Relaxed structures: SiO2

A uniaxial stress strained SiO2 along [100]. Positive strain is tensile. The atoms and the rest of the lattice relaxed, so that the only stress is the imposed one.

SiO2 (I41/amd), -1% uniaxial strain along [100], relaxed in r2SCAN:
{"group": "Imma", "cell": {"a": 7.084, "b": 7.183, "c": 42.137}, "sites": [["O", "4a", 0, 0, 0], ["O", "4c", 0.25, 0.25, 0.25], ["O", "4e", 0, 0.25, 0.0458], ["O", "4e", 0, 0.25, 0.2038], ["O", "4e", 0, 0.25, 0.5481], ["O", "4e", 0, 0.25, 0.7018], ["O", "8h", 0, 0.0682, 0.6478], ["O", "8i", 0.1843, 0.25, 0.6023], ["O", "16j", 0.1844, 0.0641, 0.947], ["O", "16j", 0.1861, 0.0661, 0.3029], ["Si", "4e", 0, 0.25, 0.6251], ["Si", "8h", 0, 0.0316, 0.0377], ["Si", "8h", 0, 0.0443, 0.6861], ["Si", "8i", 0.2074, 0.25, 0.564], ["Si", "8i", 0.22, 0.25, 0.2122]]}

SiO2 (I41/amd), -1% uniaxial strain along [100], relaxed in PBEsol:
{"group": "Imma", "cell": {"a": 7.104, "b": 7.204, "c": 42.27}, "sites": [["O", "4a", 0, 0, 0], ["O", "4c", 0.25, 0.25, 0.25], ["O", "4e", 0, 0.25, 0.0459], ["O", "4e", 0, 0.25, 0.2036], ["O", "4e", 0, 0.25, 0.5479], ["O", "4e", 0, 0.25, 0.702], ["O", "8h", 0, 0.0672, 0.6477], ["O", "8i", 0.1852, 0.25, 0.6024], ["O", "16j", 0.1851, 0.0633, 0.9469], ["O", "16j", 0.1869, 0.0654, 0.3029], ["Si", "4e", 0, 0.25, 0.6251], ["Si", "8h", 0, 0.0315, 0.0378], ["Si", "8h", 0, 0.0445, 0.6861], ["Si", "8i", 0.2073, 0.25, 0.564], ["Si", "8i", 0.2201, 0.25, 0.2122]]}

SiO2 (I41/amd), -0.5% uniaxial strain along [100], relaxed in r2SCAN:
{"group": "Imma", "cell": {"a": 7.119, "b": 7.169, "c": 42.095}, "sites": [["O", "4a", 0, 0, 0], ["O", "4c", 0.25, 0.25, 0.25], ["O", "4e", 0, 0.25, 0.0459], ["O", "4e", 0, 0.25, 0.2039], ["O", "4e", 0, 0.25, 0.5481], ["O", "4e", 0, 0.25, 0.7019], ["O", "8h", 0, 0.0678, 0.6478], ["O", "8i", 0.1834, 0.25, 0.6022], ["O", "16j", 0.1841, 0.0643, 0.9471], ["O", "16j", 0.1858, 0.0661, 0.3029], ["Si", "4e", 0, 0.25, 0.625], ["Si", "8h", 0, 0.0312, 0.0378], ["Si", "8h", 0, 0.0439, 0.6861], ["Si", "8i", 0.207, 0.25, 0.5639], ["Si", "8i", 0.2195, 0.25, 0.2122]]}

SiO2 (I41/amd), -0.5% uniaxial strain along [100], relaxed in PBEsol:
{"group": "Imma", "cell": {"a": 7.14, "b": 7.19, "c": 42.229}, "sites": [["O", "4a", 0, 0, 0], ["O", "4c", 0.25, 0.25, 0.25], ["O", "4e", 0, 0.25, 0.0461], ["O", "4e", 0, 0.25, 0.2037], ["O", "4e", 0, 0.25, 0.5479], ["O", "4e", 0, 0.25, 0.702], ["O", "8h", 0, 0.0669, 0.6477], ["O", "8i", 0.1844, 0.25, 0.6024], ["O", "16j", 0.1848, 0.0635, 0.947], ["O", "16j", 0.1866, 0.0654, 0.303], ["Si", "4e", 0, 0.25, 0.625], ["Si", "8h", 0, 0.0311, 0.0378], ["Si", "8h", 0, 0.0441, 0.6861], ["Si", "8i", 0.2068, 0.25, 0.564], ["Si", "8i", 0.2197, 0.25, 0.2122]]}

SiO2 (I41/amd), +0.5% uniaxial strain along [100], relaxed in r2SCAN:
{"group": "Imma", "cell": {"a": 7.141, "b": 7.191, "c": 42.009}, "sites": [["O", "4a", 0, 0, 0], ["O", "4c", 0.25, 0.25, 0.25], ["O", "4e", 0, 0.25, 0.0459], ["O", "4e", 0, 0.25, 0.2038], ["O", "4e", 0, 0.25, 0.548], ["O", "4e", 0, 0.25, 0.7019], ["O", "8h", 0, 0.0683, 0.6478], ["O", "8i", 0.1829, 0.25, 0.6022], ["O", "16j", 0.1837, 0.0647, 0.9471], ["O", "16j", 0.1854, 0.0665, 0.3029], ["Si", "4e", 0, 0.25, 0.625], ["Si", "8h", 0, 0.0313, 0.0379], ["Si", "8h", 0, 0.044, 0.6862], ["Si", "8i", 0.2069, 0.25, 0.5638], ["Si", "8i", 0.2194, 0.25, 0.2121]]}

SiO2 (I41/amd), +0.5% uniaxial strain along [100], relaxed in PBEsol:
{"group": "Imma", "cell": {"a": 7.162, "b": 7.212, "c": 42.143}, "sites": [["O", "4a", 0, 0, 0], ["O", "4c", 0.25, 0.25, 0.25], ["O", "4e", 0, 0.25, 0.0461], ["O", "4e", 0, 0.25, 0.2036], ["O", "4e", 0, 0.25, 0.5479], ["O", "4e", 0, 0.25, 0.7021], ["O", "8h", 0, 0.0673, 0.6477], ["O", "8i", 0.1839, 0.25, 0.6023], ["O", "16j", 0.1844, 0.064, 0.947], ["O", "16j", 0.1862, 0.0658, 0.3029], ["Si", "4e", 0, 0.25, 0.625], ["Si", "8h", 0, 0.0312, 0.0379], ["Si", "8h", 0, 0.0441, 0.6862], ["Si", "8i", 0.2067, 0.25, 0.5639], ["Si", "8i", 0.2196, 0.25, 0.2121]]}

SiO2 (I41/amd), +1% uniaxial strain along [100], relaxed in r2SCAN:
{"group": "Imma", "cell": {"a": 7.127, "b": 7.227, "c": 41.964}, "sites": [["O", "4b", 0, 0, 0.5], ["O", "4c", 0.25, 0.25, 0.25], ["O", "4e", 0, 0.25, 0.2963], ["O", "4e", 0, 0.25, 0.4542], ["O", "4e", 0, 0.25, 0.798], ["O", "4e", 0, 0.25, 0.952], ["O", "8h", 0, 0.0691, 0.8521], ["O", "8i", 0.1833, 0.25, 0.8978], ["O", "16j", 0.1837, 0.065, 0.553], ["O", "16j", 0.1852, 0.0668, 0.1972], ["Si", "4e", 0, 0.25, 0.8749], ["Si", "8h", 0, 0.0317, 0.4621], ["Si", "8h", 0, 0.0444, 0.8137], ["Si", "8i", 0.2073, 0.25, 0.9362], ["Si", "8i", 0.2198, 0.25, 0.2879]]}

SiO2 (I41/amd), +1% uniaxial strain along [100], relaxed in PBEsol:
{"group": "Imma", "cell": {"a": 7.148, "b": 7.248, "c": 42.098}, "sites": [["O", "4a", 0, 0, 0], ["O", "4c", 0.25, 0.25, 0.25], ["O", "4e", 0, 0.25, 0.046], ["O", "4e", 0, 0.25, 0.2035], ["O", "4e", 0, 0.25, 0.5478], ["O", "4e", 0, 0.25, 0.7021], ["O", "8h", 0, 0.0681, 0.6478], ["O", "8i", 0.1843, 0.25, 0.6024], ["O", "16j", 0.1844, 0.0642, 0.947], ["O", "16j", 0.186, 0.0661, 0.3029], ["Si", "4e", 0, 0.25, 0.6251], ["Si", "8h", 0, 0.0316, 0.0379], ["Si", "8h", 0, 0.0446, 0.6863], ["Si", "8i", 0.2071, 0.25, 0.5638], ["Si", "8i", 0.2199, 0.25, 0.212]]}

SiO2 (I41/amd), +1% uniaxial strain along [100], other dimensions held, relaxed in r2SCAN:
{"group": "Imma", "cell": {"a": 7.155, "b": 7.227, "c": 42.053}, "sites": [["O", "4b", 0, 0, 0.5], ["O", "4c", 0.25, 0.25, 0.25], ["O", "4e", 0, 0.25, 0.2961], ["O", "4e", 0, 0.25, 0.4543], ["O", "4e", 0, 0.25, 0.7981], ["O", "4e", 0, 0.25, 0.9519], ["O", "8h", 0, 0.0692, 0.8521], ["O", "8i", 0.1825, 0.25, 0.8978], ["O", "16j", 0.1833, 0.0654, 0.5529], ["O", "16j", 0.1848, 0.0671, 0.1972], ["Si", "4e", 0, 0.25, 0.8749], ["Si", "8h", 0, 0.0314, 0.4621], ["Si", "8h", 0, 0.0441, 0.8137], ["Si", "8i", 0.2071, 0.25, 0.9362], ["Si", "8i", 0.2197, 0.25, 0.2879]]}

SiO2 (I41/amd), +1% uniaxial strain along [100], other dimensions held, relaxed in PBEsol:
{"group": "Imma", "cell": {"a": 7.176, "b": 7.248, "c": 42.187}, "sites": [["O", "4a", 0, 0, 0], ["O", "4c", 0.25, 0.25, 0.25], ["O", "4e", 0, 0.25, 0.0459], ["O", "4e", 0, 0.25, 0.2037], ["O", "4e", 0, 0.25, 0.5479], ["O", "4e", 0, 0.25, 0.702], ["O", "8h", 0, 0.0683, 0.6478], ["O", "8i", 0.1834, 0.25, 0.6023], ["O", "16j", 0.1839, 0.0647, 0.947], ["O", "16j", 0.1855, 0.0664, 0.3029], ["Si", "4e", 0, 0.25, 0.6251], ["Si", "8h", 0, 0.0313, 0.0379], ["Si", "8h", 0, 0.0443, 0.6863], ["Si", "8i", 0.2069, 0.25, 0.5638], ["Si", "8i", 0.2198, 0.25, 0.2121]]}
